Relaxed structures: Ba3WO6

In Ba3WO6, one O atom in 24 (3-fold site) was replaced by H, As or Se. All runs used one cell of 40 atoms, in which the atoms and the lattice relaxed.

Ba3WO6 (C2/m), relaxed in r2SCAN:
{"group": "C2/m", "cell": {"a": 10.533, "b": 6.11, "c": 6.317, "beta": 123.52}, "sites": [["Ba", "2a", 0, 0, 0], ["Ba", "4i", 0.2435, 0, 0.7281], ["O", "4i", 0.2048, 0.5, 0.8011], ["O", "8j", 0.0584, 0.2774, 0.352], ["W", "2d", 0, 0.5, 0.5]]}

H substituting for O (3-fold site) in Ba3WO6 (C2/m), 1 in 24, relaxed in r2SCAN:
40
Lattice="-3.4835 6.1289 5.2648 -3.4835 -6.1289 5.2648 10.538 0 -0.029" pbc="T T T"
Ba 0.052 0 0.042
H 2.512 0 1.025
Ba 7.028 0 1.336
O -0.635 -1.717 1.792
O 4.571 -1.347 1.792
O 4.571 1.347 1.792
O -0.635 1.717 1.792
W -1.741 -3.06 2.632
W -1.741 3.06 2.632
W 3.567 0 2.708
O 2.3 -1.326 3.257
O 2.3 1.326 3.257
O 7.645 -1.683 3.353
O 7.645 1.683 3.353
Ba 5.329 -3.138 3.827
Ba -0.057 0 3.813
Ba 5.329 3.138 3.827
O -0.617 -2.996 4.214
O -0.617 2.996 4.214
O 4.58 0 4.258
Ba 1.793 -3.007 5.229
Ba 7.035 0 5.22
Ba 1.793 3.007 5.229
O 4.184 -2.989 6.293
O 4.184 2.989 6.293
O -1.125 0 6.364
Ba -1.726 -2.959 6.676
Ba -1.726 2.959 6.676
Ba 3.566 0 6.802
O -4.087 -1.675 7.142
O 1.169 -1.366 7.089
O 1.169 1.366 7.089
O -4.087 1.675 7.142
W 0.071 0 7.902
O 4.206 -1.712 8.728
O -1.029 -1.365 8.745
O -1.029 1.365 8.745
O 4.206 1.712 8.728
Ba -3.374 0 9.053
O 1.27 0 9.453

H substituting for O (3-fold site) in Ba3WO6 (C2/m), 1 in 24, relaxed in PBEsol:
40
Lattice="-3.4372 6.0735 5.2399 -3.4372 -6.0735 5.2399 10.428 0 -0.0089" pbc="T T T"
Ba 0.034 0 0.028
H 2.482 0 1.032
Ba 6.944 0 1.36
O -0.592 -1.693 1.794
O 4.542 -1.347 1.8
O 4.542 1.347 1.8
O -0.592 1.693 1.794
W 8.711 -3.032 2.607
W 8.711 3.032 2.607
W 3.538 0 2.717
O 7.55 -1.656 3.343
O 2.27 -1.326 3.263
O 2.27 1.326 3.263
O 7.55 1.656 3.343
Ba 5.282 -3.101 3.811
Ba -0.043 0 3.78
Ba 5.282 3.101 3.811
O -0.616 -2.973 4.214
O -0.616 2.973 4.214
O 4.552 0 4.27
Ba 1.78 -2.982 5.217
Ba 6.99 0 5.218
Ba 1.78 2.982 5.217
O 4.164 -2.969 6.258
O -1.077 0 6.313
O 4.164 2.969 6.258
Ba -1.697 -2.942 6.663
Ba -1.697 2.942 6.663
Ba 3.541 0 6.781
O -4.008 -1.649 7.114
O 1.199 -1.365 7.083
O 1.199 1.365 7.083
O -4.008 1.649 7.114
W 0.084 0 7.874
O 4.153 -1.686 8.688
O -1.035 -1.363 8.695
O -1.035 1.363 8.695
O 4.153 1.686 8.688
Ba -3.33 0 9.009
O 1.25 0 9.448

As substituting for O (3-fold site) in Ba3WO6 (C2/m), 1 in 24, spin-polarized, relaxed in r2SCAN:
40
Lattice="-3.3455 6.0099 5.6571 -3.3455 -6.0099 5.6571 10.3736 0 0.1402" pbc="T T T"
As 2.831 0 0.94
O -0.683 -1.571 1.583
Ba 6.961 0 1.585
O -0.683 1.571 1.583
O 4.684 -1.35 2.637
O 4.684 1.35 2.637
O 7.725 -1.598 3.628
Ba 0.024 0 3.598
W 3.712 0 3.563
O 7.725 1.598 3.628
O -0.292 -2.935 3.842
O -0.292 2.935 3.842
O 2.425 -1.313 4.09
O 2.425 1.313 4.09
Ba 5.284 -3.128 4.447
Ba 5.284 3.128 4.447
O 4.76 0 5.055
Ba -3.074 0 5.52
Ba 1.507 -3.152 5.919
Ba 1.507 3.152 5.919
O 4.021 -3.129 6.879
O 4.021 3.129 6.879
O -4.012 -1.747 7.182
O -4.012 1.747 7.182
Ba 3.443 0 7.321
O -1.215 0 7.397
Ba -1.637 -2.962 7.765
Ba -1.637 2.962 7.765
O 1.143 -1.381 7.892
O 1.143 1.381 7.892
W 5.298 -3.054 8.321
W 5.298 3.054 8.321
W 0.152 0 8.784
Ba -3.369 0 9.144
O 4.357 -1.649 9.197
O 4.357 1.649 9.197
O -0.867 -1.365 9.716
O -0.867 1.365 9.716
O 1.421 0 10.247
Ba 3.779 0 11.191

As substituting for O (3-fold site) in Ba3WO6 (C2/m), 1 in 24, spin-polarized, relaxed in PBEsol:
40
Lattice="-3.3073 5.9567 5.6237 -3.3073 -5.9567 5.6237 10.2612 0 0.1429" pbc="T T T"
As 2.824 0 0.939
O -0.641 -1.555 1.576
Ba 6.87 0 1.581
O -0.641 1.555 1.576
O 4.627 -1.353 2.611
O 4.627 1.353 2.611
W 3.655 0 3.546
O 7.629 -1.566 3.601
Ba 0.014 0 3.563
O 7.629 1.566 3.601
O -0.286 -2.919 3.832
O -0.286 2.919 3.832
O 2.368 -1.309 4.064
O 2.368 1.309 4.064
Ba 5.229 -3.108 4.408
Ba 5.229 3.108 4.408
O 4.719 0 5.032
Ba -3.028 0 5.491
Ba 1.481 -3.123 5.886
Ba 1.481 3.123 5.886
O 3.981 -3.113 6.814
O 3.981 3.113 6.814
O -3.957 -1.712 7.143
O -3.957 1.712 7.143
Ba 3.419 0 7.283
O -1.2 0 7.359
Ba -1.622 -2.941 7.731
Ba -1.622 2.941 7.731
O 1.167 -1.376 7.857
O 1.167 1.376 7.857
W 5.24 -3.025 8.269
W 5.24 3.025 8.269
W 0.162 0 8.742
O 4.284 -1.629 9.144
Ba -3.315 0 9.101
O 4.284 1.629 9.144
O -0.858 -1.369 9.666
O -0.858 1.369 9.666
O 1.412 0 10.225
Ba 3.759 0 11.134

Se substituting for O (3-fold site) in Ba3WO6 (C2/m), 1 in 24, relaxed in r2SCAN:
40
Lattice="-3.3484 6.0148 5.5956 -3.3484 -6.0148 5.5956 10.4535 0 0.1879" pbc="T T T"
Se 2.749 0 0.955
O -0.676 -1.574 1.618
O -0.676 1.574 1.618
Ba 7.058 0 1.654
O 4.838 -1.353 2.639
O 4.838 1.353 2.639
W 3.822 0 3.482
Ba 0.099 0 3.625
O 7.791 -1.62 3.681
O 7.791 1.62 3.681
O -0.296 -2.96 3.864
O -0.296 2.96 3.864
O 2.504 -1.319 3.989
O 2.504 1.319 3.989
Ba 5.343 -3.119 4.426
Ba 5.343 3.119 4.426
O 4.783 0 5.031
Ba -3.106 0 5.469
Ba 1.586 -3.179 5.877
Ba 1.586 3.179 5.877
O 4.11 -3.127 6.858
O 4.11 3.127 6.858
O -4.009 -1.744 7.137
O -4.009 1.744 7.137
O -1.173 0 7.247
Ba 3.5 0 7.281
Ba -1.646 -2.967 7.64
Ba -1.646 2.967 7.64
O 1.18 -1.382 7.806
O 1.18 1.382 7.806
W 5.378 -3.051 8.317
W 5.378 3.051 8.317
W 0.16 0 8.667
Ba -3.36 0 9.093
O 4.414 -1.646 9.169
O 4.414 1.646 9.169
O -0.897 -1.361 9.566
O -0.897 1.361 9.566
O 1.371 0 10.169
Ba 3.749 0 11.113

Se substituting for O (3-fold site) in Ba3WO6 (C2/m), 1 in 24, relaxed in PBEsol:
40
Lattice="-3.3075 5.9622 5.562 -3.3075 -5.9622 5.562 10.3478 0 0.1998" pbc="T T T"
Se 2.721 0 0.958
O -0.643 -1.554 1.613
O -0.643 1.554 1.613
Ba 6.982 0 1.662
O 4.795 -1.355 2.613
O 4.795 1.355 2.613
W 3.781 0 3.461
Ba 0.107 0 3.591
O 7.69 -1.596 3.666
O 7.69 1.596 3.666
O -0.288 -2.933 3.856
O -0.288 2.933 3.856
O 2.462 -1.317 3.968
O 2.462 1.317 3.968
Ba 5.298 -3.095 4.39
Ba 5.298 3.095 4.39
O 4.751 0 5.011
Ba -3.054 0 5.441
Ba 1.571 -3.146 5.846
Ba 1.571 3.146 5.846
O 4.083 -3.104 6.802
O 4.083 3.104 6.802
O -3.944 -1.711 7.105
O -3.944 1.711 7.105
O -1.148 0 7.207
Ba 3.486 0 7.247
Ba -1.626 -2.946 7.61
Ba -1.626 2.946 7.61
O 1.21 -1.378 7.78
O 1.21 1.378 7.78
W 5.331 -3.024 8.276
W 5.331 3.024 8.276
W 0.177 0 8.629
O 4.354 -1.623 9.125
Ba -3.302 0 9.05
O 4.354 1.623 9.125
O -0.891 -1.363 9.516
O -0.891 1.363 9.516
O 1.358 0 10.153
Ba 3.725 0 11.06
